Relaxed structures: Hf2SnS4Se2

Shear strain was applied to Hf2SnS4Se2 between [0001] and [1-100]. The strain is the decrease of the right angle between them, in hundredths of a radian. Indices refer to the conventional cell of the ordered crystal (P-3m1). Only the atoms relaxed in the strained cells.

Hf2SnS4Se2 (P-3m1), relaxed in vdW-DF-cx (VASP):
{"group": "P-3m1", "cell": {"a": 3.668, "c": 17.86}, "sites": [["Hf", "2c", 0, 0, 0.1611], ["S", "2d", "1/3", "2/3", 0.2409], ["S", "2d", "1/3", "2/3", 0.9185], ["Se", "2d", "1/3", "2/3", 0.5923], ["Sn", "1b", 0, 0, 0.5]]}

Hf2SnS4Se2 (P-3m1), relaxed in SCAN+rVV10 (VASP):
{"group": "P-3m1", "cell": {"a": 3.682, "c": 18.112}, "sites": [["Hf", "2c", 0, 0, 0.1604], ["S", "2d", "1/3", "2/3", 0.2376], ["S", "2d", "1/3", "2/3", 0.9168], ["Se", "2d", "1/3", "2/3", 0.5897], ["Sn", "1b", 0, 0, 0.5]]}

Hf2SnS4Se2 (P-3m1), relaxed in vdW-DF (SIESTA):
{"group": "P-3m1", "cell": {"a": 3.78, "c": 18.87}, "sites": [["Hf", "2c", 0, 0, 0.1596], ["S", "2d", "1/3", "2/3", 0.2342], ["S", "2d", "1/3", "2/3", 0.9151], ["Se", "2d", "1/3", "2/3", 0.5895], ["Sn", "1b", 0, 0, 0.5]]}

Hf2SnS4Se2 (P-3m1), +1.8% shear strain between [0001] and [1-100], relaxed in HSE06+D3 (VASP):
{"group": "C2/m", "cell": {"a": 6.374, "b": 3.68, "c": 18.522, "beta": 91.03}, "sites": [["Hf", "4i", 0.0038, 0, 0.162], ["S", "4i", 0.1669, 0.5, 0.9138], ["S", "4i", 0.1742, 0.5, 0.2378], ["Se", "4i", 0.1707, 0.5, 0.5867], ["Sn", "2c", 0, 0, 0.5]]}

Hf2SnS4Se2 (P-3m1), +1.8% shear strain between [0001] and [1-100], relaxed in rVV10 (our DFT code):
{"group": "C2/m", "cell": {"a": 6.487, "b": 3.745, "c": 17.986, "beta": 91.03}, "sites": [["Hf", "4i", 0.001, 0, 0.1607], ["S", "4i", 0.1695, 0.5, 0.9181], ["S", "4i", 0.1715, 0.5, 0.2398], ["Se", "4i", 0.1705, 0.5, 0.5925], ["Sn", "2c", 0, 0, 0.5]]}

Hf2SnS4Se2 (P-3m1), +1.8% shear strain between [0001] and [1-100], relaxed in r2SCAN+D3(BJ) (our DFT code):
{"group": "C2/m", "cell": {"a": 6.395, "b": 3.692, "c": 18.075, "beta": 91.03}, "sites": [["Hf", "4i", 0.0016, 0, 0.1613], ["S", "4i", 0.1689, 0.5, 0.9165], ["S", "4i", 0.1721, 0.5, 0.2393], ["Se", "4i", 0.1706, 0.5, 0.5893], ["Sn", "2c", 0, 0, 0.5]]}

Hf2SnS4Se2 (P-3m1), +1.8% shear strain between [0001] and [1-100], relaxed in vdW-DF-cx (VASP):
{"group": "C2/m", "cell": {"a": 6.353, "b": 3.668, "c": 17.863, "beta": 91.03}, "sites": [["Hf", "4i", 0, 0, 0.1611], ["S", "4i", 0.1705, 0.5, 0.9185], ["S", "4i", 0.1706, 0.5, 0.2409], ["Se", "4i", 0.1707, 0.5, 0.5923], ["Sn", "2c", 0, 0, 0.5]]}

Hf2SnS4Se2 (P-3m1), +1.8% shear strain between [0001] and [1-100], relaxed in r2SCAN+D3(BJ)-ATM (our DFT code):
{"group": "C2/m", "cell": {"a": 6.402, "b": 3.696, "c": 18.206, "beta": 91.03}, "sites": [["Hf", "4i", 0.0015, 0, 0.1612], ["S", "4i", 0.169, 0.5, 0.916], ["S", "4i", 0.172, 0.5, 0.2386], ["Se", "4i", 0.1707, 0.5, 0.5887], ["Sn", "2c", 0, 0, 0.5]]}

Hf2SnS4Se2 (P-3m1), +1.8% shear strain between [0001] and [1-100], relaxed in SCAN+rVV10 (VASP):
{"group": "C2/m", "cell": {"a": 6.378, "b": 3.682, "c": 18.166, "beta": 91.03}, "sites": [["Hf", "4i", 0.001, 0, 0.1611], ["S", "4i", 0.1691, 0.5, 0.9158], ["S", "4i", 0.1718, 0.5, 0.2381], ["Se", "4i", 0.1705, 0.5, 0.5895], ["Sn", "2c", 0, 0, 0.5]]}

Hf2SnS4Se2 (P-3m1), +1.8% shear strain between [0001] and [1-100], relaxed in vdW-DF (SIESTA):
{"group": "C2/m", "cell": {"a": 6.546, "b": 3.779, "c": 18.864, "beta": 91.03}, "sites": [["Hf", "4i", 0.0034, 0, 0.1595], ["S", "4i", 0.1671, 0.5, 0.9152], ["S", "4i", 0.1738, 0.5, 0.2342], ["Se", "4i", 0.1708, 0.5, 0.5896], ["Sn", "2c", 0, 0, 0.5]]}

Hf2SnS4Se2 (P-3m1), +3.6% shear strain between [0001] and [1-100], relaxed in HSE06+D3 (VASP):
{"group": "C2/m", "cell": {"a": 6.375, "b": 3.68, "c": 18.525, "beta": 92.06}, "sites": [["Hf", "4i", 0.0032, 0, 0.1617], ["S", "4i", 0.1714, 0.5, 0.9141], ["S", "4i", 0.1776, 0.5, 0.2376], ["Se", "4i", 0.175, 0.5, 0.5867], ["Sn", "2c", 0, 0, 0.5]]}

Hf2SnS4Se2 (P-3m1), +3.6% shear strain between [0001] and [1-100], relaxed in rVV10 (our DFT code):
{"group": "C2/m", "cell": {"a": 6.488, "b": 3.745, "c": 17.988, "beta": 92.06}, "sites": [["Hf", "4i", 0.0027, 0, 0.1607], ["S", "4i", 0.1716, 0.5, 0.9182], ["S", "4i", 0.177, 0.5, 0.2397], ["Se", "4i", 0.1744, 0.5, 0.5925], ["Sn", "2c", 0, 0, 0.5]]}

Hf2SnS4Se2 (P-3m1), +3.6% shear strain between [0001] and [1-100], relaxed in r2SCAN+D3(BJ) (our DFT code):
{"group": "C2/m", "cell": {"a": 6.396, "b": 3.692, "c": 18.077, "beta": 92.06}, "sites": [["Hf", "4i", 0.0026, 0, 0.1613], ["S", "4i", 0.1718, 0.5, 0.9166], ["S", "4i", 0.1769, 0.5, 0.2392], ["Se", "4i", 0.1746, 0.5, 0.5894], ["Sn", "2c", 0, 0, 0.5]]}

Hf2SnS4Se2 (P-3m1), +3.6% shear strain between [0001] and [1-100], relaxed in vdW-DF-cx (VASP):
{"group": "C2/m", "cell": {"a": 6.354, "b": 3.668, "c": 17.866, "beta": 92.06}, "sites": [["Hf", "4i", 0.003, 0, 0.161], ["S", "4i", 0.1715, 0.5, 0.9185], ["S", "4i", 0.1775, 0.5, 0.2408], ["Se", "4i", 0.1747, 0.5, 0.5923], ["Sn", "2c", 0, 0, 0.5]]}

Hf2SnS4Se2 (P-3m1), +3.6% shear strain between [0001] and [1-100], relaxed in r2SCAN+D3(BJ)-ATM (our DFT code):
{"group": "C2/m", "cell": {"a": 6.403, "b": 3.696, "c": 18.209, "beta": 92.06}, "sites": [["Hf", "4i", 0.0026, 0, 0.1612], ["S", "4i", 0.1718, 0.5, 0.9161], ["S", "4i", 0.1769, 0.5, 0.2385], ["Se", "4i", 0.1747, 0.5, 0.5887], ["Sn", "2c", 0, 0, 0.5]]}

Hf2SnS4Se2 (P-3m1), +3.6% shear strain between [0001] and [1-100], relaxed in SCAN+rVV10 (VASP):
{"group": "C2/m", "cell": {"a": 6.378, "b": 3.682, "c": 18.168, "beta": 92.06}, "sites": [["Hf", "4i", 0, 0, 0.1612], ["S", "4i", 0.1741, 0.5, 0.2382], ["S", "4i", 0.1744, 0.5, 0.9157], ["Se", "4i", 0.1751, 0.5, 0.5894], ["Sn", "2c", 0, 0, 0.5]]}

Hf2SnS4Se2 (P-3m1), +3.6% shear strain between [0001] and [1-100], relaxed in vdW-DF (SIESTA):
{"group": "C2/m", "cell": {"a": 6.547, "b": 3.779, "c": 18.866, "beta": 92.06}, "sites": [["Hf", "4i", 0.0033, 0, 0.1595], ["S", "4i", 0.1709, 0.5, 0.9152], ["S", "4i", 0.1776, 0.5, 0.2342], ["Se", "4i", 0.1751, 0.5, 0.5896], ["Sn", "2c", 0, 0, 0.5]]}

Hf2SnS4Se2 (P-3m1), +5.4% shear strain between [0001] and [1-100], relaxed in HSE06+D3 (VASP):
{"group": "C2/m", "cell": {"a": 6.376, "b": 3.68, "c": 18.528, "beta": 93.1}, "sites": [["Hf", "4i", 0.0041, 0, 0.1616], ["S", "4i", 0.1745, 0.5, 0.9142], ["S", "4i", 0.1824, 0.5, 0.2376], ["Se", "4i", 0.1793, 0.5, 0.5867], ["Sn", "2c", 0, 0, 0.5]]}

Hf2SnS4Se2 (P-3m1), +5.4% shear strain between [0001] and [1-100], relaxed in rVV10 (our DFT code):
{"group": "C2/m", "cell": {"a": 6.489, "b": 3.745, "c": 17.992, "beta": 93.09}, "sites": [["Hf", "4i", 0.0046, 0, 0.1607], ["S", "4i", 0.1735, 0.5, 0.9182], ["S", "4i", 0.1828, 0.5, 0.2397], ["Se", "4i", 0.1784, 0.5, 0.5925], ["Sn", "2c", 0, 0, 0.5]]}

Hf2SnS4Se2 (P-3m1), +5.4% shear strain between [0001] and [1-100], relaxed in r2SCAN+D3(BJ) (our DFT code):
{"group": "C2/m", "cell": {"a": 6.398, "b": 3.692, "c": 18.08, "beta": 93.09}, "sites": [["Hf", "4i", 0.0045, 0, 0.1612], ["S", "4i", 0.1738, 0.5, 0.9167], ["S", "4i", 0.1827, 0.5, 0.2391], ["Se", "4i", 0.1787, 0.5, 0.5894], ["Sn", "2c", 0, 0, 0.5]]}

Hf2SnS4Se2 (P-3m1), +5.4% shear strain between [0001] and [1-100], relaxed in vdW-DF-cx (VASP):
{"group": "C2/m", "cell": {"a": 6.356, "b": 3.668, "c": 17.869, "beta": 93.09}, "sites": [["Hf", "4i", 0.0057, 0, 0.1609], ["S", "4i", 0.1727, 0.5, 0.9187], ["S", "4i", 0.1842, 0.5, 0.2407], ["Se", "4i", 0.1788, 0.5, 0.5924], ["Sn", "2c", 0, 0, 0.5]]}

Hf2SnS4Se2 (P-3m1), +5.4% shear strain between [0001] and [1-100], relaxed in r2SCAN+D3(BJ)-ATM (our DFT code):
{"group": "C2/m", "cell": {"a": 6.405, "b": 3.696, "c": 18.212, "beta": 93.09}, "sites": [["Hf", "4i", 0.0044, 0, 0.1611], ["S", "4i", 0.1739, 0.5, 0.9162], ["S", "4i", 0.1826, 0.5, 0.2385], ["Se", "4i", 0.1789, 0.5, 0.5887], ["Sn", "2c", 0, 0, 0.5]]}

Hf2SnS4Se2 (P-3m1), +5.4% shear strain between [0001] and [1-100], relaxed in SCAN+rVV10 (VASP):
{"group": "C2/m", "cell": {"a": 6.38, "b": 3.682, "c": 18.172, "beta": 93.09}, "sites": [["Hf", "4i", 0.0001, 0, 0.8394], ["S", "4i", 0.1776, 0.5, 0.2376], ["S", "4i", 0.1778, 0.5, 0.9164], ["Se", "4i", 0.1789, 0.5, 0.5895], ["Sn", "2c", 0, 0, 0.5]]}

Hf2SnS4Se2 (P-3m1), +5.4% shear strain between [0001] and [1-100], relaxed in vdW-DF (SIESTA):
{"group": "C2/m", "cell": {"a": 6.549, "b": 3.779, "c": 18.87, "beta": 93.1}, "sites": [["Hf", "4i", 0.0048, 0, 0.1595], ["S", "4i", 0.1731, 0.5, 0.9152], ["S", "4i", 0.183, 0.5, 0.2342], ["Se", "4i", 0.1794, 0.5, 0.5896], ["Sn", "2c", 0, 0, 0.5]]}
